Relaxed structures: Ge2Si3C3

In Ge2Si3C3, one Ge atom in 8 (site 2 of 2) was replaced by B, Ga or In. All runs used one cell of 32 atoms, in which the atoms and the lattice relaxed.

Ge2Si3C3 (Pm), relaxed in HSE06:
{"group": "Pm", "cell": {"a": 4.784, "b": 3.129, "c": 6.904, "beta": 90.47}, "sites": [["C", "1a", 0.77, 0, 0.7911], ["C", "1b", 0.276, 0.5, 0.0053], ["C", "1b", 0.4633, 0.5, 0.1947], ["Ge", "1a", 0.9149, 0, 0.5222], ["Ge", "1b", 0.3039, 0.5, 0.4786], ["Si", "1a", 0.0424, 0, 0.9919], ["Si", "1a", 0.6871, 0, 0.222], ["Si", "1b", 0.5425, 0.5, 0.7943]]}

B substituting for Ge (site 2 of 2) in Ge2Si3C3 (Pm), 1 in 8, relaxed in r2SCAN:
32
Lattice="4.7462 -6.3655 -0.0037 4.7462 6.3655 -0.0037 -4.7519 0 6.7066" pbc="T T T"
C 3.446 1.591 0.014
C 8.192 1.592 0.011
C 8.203 -1.591 0.103
C 2.544 -1.591 1.296
C 2.542 1.595 1.346
C 7.289 1.588 1.342
Si 1.483 -3.176 1.539
Si 1.483 -0.007 1.539
Si 6.277 -0.031 1.555
Si 1.531 3.214 1.558
C 2.651 4.774 1.576
Ge 3.372 -4.806 3.202
Ge 3.362 -1.591 3.207
Ge 3.372 1.623 3.202
B 3.343 4.774 3.193
Ge 0.182 -2.977 3.471
Ge 0.182 -0.205 3.471
Ge 5.064 0.028 3.482
Ge 0.318 3.155 3.485
Si 2.261 4.774 5.093
Si 2.136 -4.767 5.264
C 1.069 -3.165 5.254
Si 2.159 -1.591 5.329
C -3.631 -0.015 5.271
C 1.069 -0.018 5.254
Si 2.136 1.584 5.264
C 1.115 3.198 5.268
Si -0.19 -3.168 6.656
C -1.3 -1.591 6.683
Si -0.19 -0.014 6.656
Si 4.56 -0.007 6.651
Si -0.186 3.19 6.655

B substituting for Ge (site 2 of 2) in Ge2Si3C3 (Pm), 1 in 8, relaxed in PBEsol:
32
Lattice="4.7694 -6.2596 -0.0012 4.7694 6.2596 -0.0012 -4.7716 0 6.7296" pbc="T T T"
C 3.46 1.565 0.025
C 8.23 1.565 0.024
C 3.466 4.695 0.167
C 2.572 -1.565 1.253
C 7.342 1.541 1.328
C 2.573 1.589 1.329
Si 1.514 -3.132 1.515
Si 1.514 0.002 1.515
Si 6.287 -0.036 1.55
Si 1.518 3.165 1.552
C 2.674 4.695 1.598
Ge 3.347 -4.818 3.216
Ge 3.36 -1.565 3.216
Ge 3.347 1.688 3.216
B 3.272 4.695 3.175
Ge 0.287 -2.867 3.489
Ge 0.287 -0.263 3.489
Ge 5.089 0.084 3.501
Ge 0.319 3.045 3.502
Si 2.249 4.695 5.103
Si 2.149 -4.699 5.312
C 1.088 -3.114 5.293
C -3.668 -0.02 5.298
C 1.088 -0.016 5.293
Si 2.149 1.57 5.312
C 1.101 3.15 5.297
Si 2.202 -1.565 5.392
Si -0.194 -3.113 6.672
C -1.314 -1.565 6.683
Si -0.194 -0.017 6.672
Si 4.581 -0.005 6.687
Si -0.188 3.135 6.688

B substituting for Ge (site 2 of 2) in Ge2Si3C3 (Pm), 1 in 8, relaxed in HSE06:
32
Lattice="4.7412 -6.3442 -0.0037 4.7412 6.3442 -0.0037 -4.7469 0 6.6901" pbc="T T T"
C 3.439 1.585 0.015
C 8.181 1.587 0.012
C 8.19 -1.586 0.11
C 2.545 -1.586 1.287
C 2.544 1.59 1.334
C 7.286 1.582 1.331
Si 1.485 -3.166 1.532
Si 1.485 -0.006 1.532
Si 6.277 -0.034 1.547
Si 1.535 3.206 1.551
C 2.659 4.758 1.564
Ge 3.361 -4.788 3.187
Ge 3.349 -1.586 3.191
Ge 3.361 1.616 3.187
B 3.337 4.758 3.176
Ge 0.189 -2.968 3.47
Ge 0.189 -0.204 3.47
Ge 5.068 0.027 3.478
Ge 0.326 3.145 3.482
Si 2.259 4.758 5.08
C 1.066 -3.155 5.246
C 1.066 -0.018 5.246
Si 2.131 -4.751 5.255
Si 2.154 -1.586 5.321
C -3.629 -0.017 5.263
Si 2.131 1.579 5.255
C 1.113 3.189 5.259
Si -0.195 -3.157 6.643
Si -0.195 -0.015 6.643
Si 4.551 -0.007 6.636
Si -0.191 3.179 6.64
C -1.302 -1.586 6.667

Ga substituting for Ge (site 2 of 2) in Ge2Si3C3 (Pm), 1 in 8, relaxed in r2SCAN:
32
Lattice="4.8066 -6.2861 0.0108 4.8066 6.2861 0.0108 -4.7922 0 6.8663" pbc="T T T"
C 3.481 -1.572 0.014
C 3.477 1.576 0.036
C 8.284 1.568 0.047
C 8.304 -1.572 0.065
C 7.342 -1.572 1.343
C 2.615 -1.572 1.354
C 2.587 1.59 1.369
C 7.394 1.553 1.379
Si 6.287 0.005 1.548
Si 1.48 3.138 1.537
Si 1.547 -3.144 1.55
Si 1.547 0.001 1.55
Ge 3.423 -4.921 3.311
Ge 3.453 -1.572 3.307
Ge 3.423 1.778 3.311
Ga 3.164 4.715 3.272
Ge 0.462 -2.895 3.594
Ge 0.462 -0.248 3.594
Ge 5.131 0.105 3.592
Ge 0.325 3.038 3.581
C 1.151 -3.132 5.444
C -3.721 0.015 5.432
C 1.151 -0.011 5.444
Si -2.602 1.558 5.44
C 1.085 3.128 5.443
Si 2.167 4.715 5.435
Si 2.265 -1.572 5.46
Si 2.205 1.585 5.451
Si -0.191 -3.146 6.807
Si -0.191 0.003 6.807
Si -0.184 3.136 6.843
Si 4.623 0.007 6.853

Ga substituting for Ge (site 2 of 2) in Ge2Si3C3 (Pm), 1 in 8, relaxed in PBEsol:
32
Lattice="4.8073 -6.2643 0.0108 4.8073 6.2643 0.0108 -4.7928 0 6.8513" pbc="T T T"
C 3.477 -1.566 0.022
C 3.476 1.57 0.043
C 8.305 -1.566 0.07
C 8.283 1.562 0.054
C 2.619 -1.566 1.338
C 7.353 -1.566 1.32
C 2.595 1.584 1.349
C 7.403 1.548 1.36
Si 1.549 -3.136 1.544
Si 1.549 0.004 1.544
Si 6.293 0.004 1.538
Si 1.485 3.128 1.527
Ge 3.407 -4.898 3.292
Ge 3.436 -1.566 3.287
Ge 3.407 1.766 3.292
Ga 3.159 4.698 3.257
Ge 0.466 -2.894 3.593
Ge 0.466 -0.238 3.593
Ge 5.147 0.103 3.591
Ge 0.34 3.029 3.58
C 1.149 -3.122 5.445
C -3.72 0.013 5.43
C 1.149 -0.01 5.445
Si -2.602 1.554 5.433
Si 2.206 1.578 5.444
C 1.088 3.119 5.441
Si 2.17 4.698 5.43
Si 2.263 -1.566 5.452
Si -0.198 -3.135 6.795
Si -0.198 0.003 6.795
Si 4.619 0.007 6.842
Si -0.188 3.125 6.831

Ga substituting for Ge (site 2 of 2) in Ge2Si3C3 (Pm), 1 in 8, relaxed in HSE06:
32
Lattice="4.7989 -6.266 0.0105 4.7989 6.266 0.0105 -4.7847 0 6.8551" pbc="T T T"
C 3.472 -1.566 0.021
C 3.469 1.571 0.04
C 8.288 -1.566 0.065
C 8.268 1.562 0.051
C 7.334 -1.566 1.329
C 2.616 -1.566 1.353
C 7.39 1.547 1.375
C 2.591 1.586 1.364
Si 1.548 -3.136 1.544
Si 1.548 0.003 1.544
Si 6.279 0.006 1.537
Si 1.48 3.127 1.527
Ge 3.411 -4.904 3.297
Ge 3.442 -1.566 3.293
Ge 3.411 1.771 3.297
Ga 3.148 4.699 3.261
Ge 0.469 -2.885 3.592
Ge 0.469 -0.248 3.592
Ge 5.133 0.106 3.591
Ge 0.334 3.027 3.58
C 1.145 -3.123 5.438
C -3.717 0.015 5.426
C 1.145 -0.01 5.438
Si -2.6 1.554 5.436
Si 2.199 1.579 5.447
C 1.081 3.118 5.437
Si 2.162 4.699 5.435
Si 2.259 -1.566 5.454
Si -0.197 -3.137 6.795
Si -0.197 0.004 6.795
Si 4.612 0.007 6.842
Si -0.187 3.126 6.831

In substituting for Ge (site 2 of 2) in Ge2Si3C3 (Pm), 1 in 8, relaxed in r2SCAN:
32
Lattice="4.8267 -6.2992 0.0188 4.8267 6.2992 0.0188 -4.8011 0 6.9308" pbc="T T T"
C 8.337 -1.575 0.033
C 3.485 1.582 0.045
C 3.49 -1.575 0.054
C 8.312 1.568 0.063
C 7.307 -1.575 1.238
C 2.636 -1.575 1.401
C 2.594 1.591 1.368
C 7.421 1.559 1.386
Si 6.297 0.017 1.537
Si 1.471 3.132 1.518
Si 1.561 -3.152 1.567
Si 1.561 0.002 1.567
In 3.161 4.724 3.32
Ge 3.452 -4.917 3.356
Ge 3.479 -1.575 3.352
Ge 3.452 1.767 3.356
Ge 0.539 -2.944 3.647
Ge 0.539 -0.205 3.647
Ge 5.172 0.1 3.641
Ge 0.345 3.049 3.622
C 1.175 -3.143 5.52
Si 2.283 -1.575 5.51
C -3.736 0.026 5.504
C 1.175 -0.007 5.52
Si -2.595 1.561 5.507
Si 2.231 1.589 5.526
C 1.09 3.124 5.523
Si 2.152 4.724 5.592
Si -0.193 -3.162 6.874
Si -0.193 0.012 6.874
Si 4.644 0.009 6.933
Si -0.183 3.14 6.914

In substituting for Ge (site 2 of 2) in Ge2Si3C3 (Pm), 1 in 8, relaxed in PBEsol:
32
Lattice="4.8277 -6.2729 0.018 4.8277 6.2729 0.018 -4.8033 0 6.9166" pbc="T T T"
C 8.339 -1.568 0.037
C 3.487 -1.568 0.062
C 3.484 1.576 0.052
C 8.312 1.561 0.07
C 7.32 -1.568 1.219
C 2.639 -1.568 1.385
C 2.602 1.583 1.35
C 7.43 1.554 1.368
Si 6.304 0.016 1.527
Si 1.476 3.121 1.509
Si 1.56 -3.141 1.557
Si 1.56 0.004 1.557
Ge 3.431 -4.879 3.334
Ge 3.456 -1.568 3.332
Ge 3.431 1.743 3.334
In 3.17 4.705 3.308
Ge 0.544 -2.949 3.644
Ge 0.544 -0.188 3.644
Ge 5.193 0.096 3.638
Ge 0.365 3.04 3.62
C 1.169 -3.131 5.521
Si 2.278 -1.568 5.502
C -3.735 0.024 5.499
C 1.169 -0.005 5.521
Si -2.596 1.556 5.501
Si 2.232 1.58 5.518
C 1.092 3.113 5.517
Si 2.156 4.705 5.586
Si -0.201 -3.148 6.862
Si -0.201 0.011 6.862
Si 4.64 0.009 6.919
Si -0.188 3.128 6.901

In substituting for Ge (site 2 of 2) in Ge2Si3C3 (Pm), 1 in 8, relaxed in HSE06:
32
Lattice="4.8201 -6.2779 0.0175 4.8201 6.2779 0.0175 -4.7964 0 6.9129" pbc="T T T"
C 8.324 -1.569 0.033
C 3.477 1.577 0.048
C 3.482 -1.569 0.058
C 8.298 1.562 0.065
C 7.302 -1.569 1.229
C 2.638 -1.569 1.397
C 2.599 1.587 1.367
C 7.419 1.552 1.384
Si 6.291 0.018 1.526
Si 1.471 3.121 1.508
Si 1.562 -3.142 1.558
Si 1.562 0.003 1.558
Ge 3.44 -4.897 3.335
Ge 3.467 -1.569 3.333
Ge 3.44 1.758 3.335
In 3.153 4.708 3.306
Ge 0.544 -2.93 3.639
Ge 0.544 -0.209 3.639
Ge 5.174 0.1 3.634
Ge 0.354 3.039 3.617
C 1.166 -3.133 5.506
Si 2.276 -1.569 5.499
C -3.735 0.025 5.49
C 1.166 -0.006 5.506
Si -2.597 1.556 5.496
Si 2.223 1.583 5.514
C 1.085 3.114 5.507
Si 2.148 4.708 5.581
Si -0.2 -3.151 6.855
Si -0.2 0.012 6.855
Si 4.632 0.009 6.912
Si -0.188 3.13 6.895
